Relaxed structures: CrPSe3

In CrPSe3, every Se atom was replaced by S or Te. Each began in the structure of CrPSe3, and the atoms and the lattice relaxed within its symmetry.

CrPSe3 (C2/m), spin-polarized, unstable to distortion according to a learned potential, relaxed in rev-vdW-DF2 (VASP):
{"group": "C2/m", "cell": {"a": 6.361, "b": 10.9, "c": 6.639, "beta": 108.8}, "sites": [["Cr", "4g", 0, 0.3326, 0], ["P", "4i", 0.0604, 0, 0.1797], ["Se", "4i", 0.2091, 0.5, 0.2456], ["Se", "8j", 0.2315, 0.3153, 0.7564]]}

CrPSe3 (C2/m), spin-polarized, unstable to distortion according to a learned potential, relaxed in LDA (CP2K):
{"group": "C2/m", "cell": {"a": 6.25, "b": 10.736, "c": 6.51, "beta": 108.88}, "sites": [["Cr", "4g", 0, 0.3325, 0], ["P", "4i", 0.0611, 0, 0.1815], ["Se", "4i", 0.2098, 0.5, 0.2464], ["Se", "8j", 0.2308, 0.315, 0.755]]}

CrPS3 (C2/m), spin-polarized, unstable to distortion according to a learned potential, relaxed in rev-vdW-DF2 (VASP):
{"group": "C2/m", "cell": {"a": 5.914, "b": 10.222, "c": 6.429, "beta": 107.85}, "sites": [["Cr", "4g", 0, 0.3331, 0], ["P", "4i", 0.0617, 0, 0.1819], ["S", "4i", 0.2274, 0.5, 0.2398], ["S", "8j", 0.2432, 0.3237, 0.76]]}

CrPS3 (C2/m), spin-polarized, unstable to distortion according to a learned potential, relaxed in LDA (CP2K):
{"group": "C2/m", "cell": {"a": 5.806, "b": 10.033, "c": 6.265, "beta": 108.11}, "sites": [["Cr", "4g", 0, 0.3331, 0], ["P", "4i", 0.0632, 0, 0.1847], ["S", "4i", 0.2263, 0.5, 0.2427], ["S", "8j", 0.2403, 0.3222, 0.7573]]}

CrPTe3 (C2/m), spin-polarized, unstable to distortion according to a learned potential, relaxed in LDA (CP2K):
{"group": "C2/m", "cell": {"a": 6.775, "b": 11.608, "c": 6.962, "beta": 108.9}, "sites": [["Cr", "4g", 0, 0.3333, 0], ["P", "4i", 0.0537, 0, 0.1682], ["Te", "4i", 0.2027, 0.5, 0.2539], ["Te", "8j", 0.2287, 0.3126, 0.7518]]}

CrPS3 (C2/m), held on the lattice of CrPSe3, spin-polarized, relaxed in rev-vdW-DF2 (VASP):
{"group": "C2/m", "cell": {"a": 6.361, "b": 10.898, "c": 6.64, "beta": 108.81}, "sites": [["Cr", "4g", 0, 0.3339, 0], ["P", "4i", 0.0619, 0, 0.1781], ["S", "4i", 0.2159, 0.5, 0.2175], ["S", "8j", 0.2487, 0.324, 0.7831]]}

CrPS3 (C2/m), held on the lattice of CrPSe3, spin-polarized, relaxed in LDA (CP2K):
{"group": "C2/m", "cell": {"a": 6.25, "b": 10.736, "c": 6.509, "beta": 108.87}, "sites": [["Cr", "4g", 0, 0.3335, 0], ["P", "4i", 0.0619, 0, 0.1798], ["S", "4i", 0.2171, 0.5, 0.2178], ["S", "8j", 0.2485, 0.3232, 0.783]]}
